Computed properties of MnPt3O8 (R-3m)

The starting structure is a calculated one from the Alexandria database (agm006021751).

Our DFT code relaxed the cell in r2SCAN+rVV10, with our DFT code's soft PAW datasets, plane waves to 500 eV, Gaussian smearing of 0.02 eV. That geometry also served for the hybrid HSE06 (our DFT code). A copy was also relaxed with rVV10 (VASP).

Computing times, on virtual CPUs of a shared AMD EPYC server
Method | k-points | One run
r2SCAN+rVV10 (our DFT code) | 5×5×5 | 64 s on 1 CPU
r2SCAN+rVV10 (VASP) | 5×5×5 | not given
rVV10 (VASP) | 5×5×5 | not given
r2SCAN (VASP) | 5×5×5 | not given
HSEsol (VASP) | 3×3×3 | not given
HSE06 (our DFT code) | 3×3×3 | 83 s on 1 CPU
PBEsol+DMFT (w2dynamics) | 8×8×8 | not given
One run is the wall time to compute the 12-atom cell from scratch, at fixed geometry with those k-points, plus any analysis of its bands, orbitals and charges, which differs between methods. DMFT's k-points and times are for primitive cells, which can have fewer atoms, and one run covers its bands and all the iterations of its loop.

Spin-orbit coupling is left out of the properties listed below, though the crystal holds Pt. The formation energy's elemental references include antiferromagnetic fcc Mn. Bulk MnPt3O8 was computed with parallel spins. At its relaxed geometry under rVV10, the lower of two antiparallel starts ends about 15 meV per magnetic atom lower, so the moment, gap and stability given are not the ground state's.

The crystal is trigonal (R-3m). Its primitive cell in POSCAR format:
MnPt3O8
1.0
3.0541 1.7633 4.2601
-3.0541 1.7633 4.2601
0 -3.5266 4.2601
O Mn Pt
8 1 3
Direct
0.2579 0.2579 0.2579
0.7421 0.7421 0.7421
0.233 0.7529 0.233
0.767 0.2471 0.767
0.233 0.233 0.7529
0.767 0.767 0.2471
0.7529 0.233 0.233
0.2471 0.767 0.767
0 0 0
0.5 0.5 0
0 0.5 0.5
0.5 0 0.5

Property | r2SCAN+rVV10 | HSE06 | rVV10
Band gap (eV) | 1.53 | 2.57 | 0.81
Formation energy (eV/atom) | −0.919 | n/a | −0.900
Spin moment per atom (μB) | 0.25 | 0.25 | 0.25
Volume per atom (Å³) | 11.47 | n/a | 12.04

In r2SCAN+rVV10 the valence edge is mainly Pt d and O p; the conduction edge is mainly Mn d and O p. Dynamical mean-field theory (PBEsol+DMFT in w2dynamics; U = 6.8 eV and J = 0.76 eV on Mn d; a static U of 8 eV on O p) describes the paramagnet at 600 K. Such results depend on U and J, and a gap is typically 0.6 eV off. The paramagnet is an insulator, whose states are 2% Mn d just below the gap and 58% just above. It has a gap of about 1.6 eV and unscreened d moments of up to 3.0 μB.

At 0 K, LDA in our DFT code finds no imaginary vibration at the zone centre.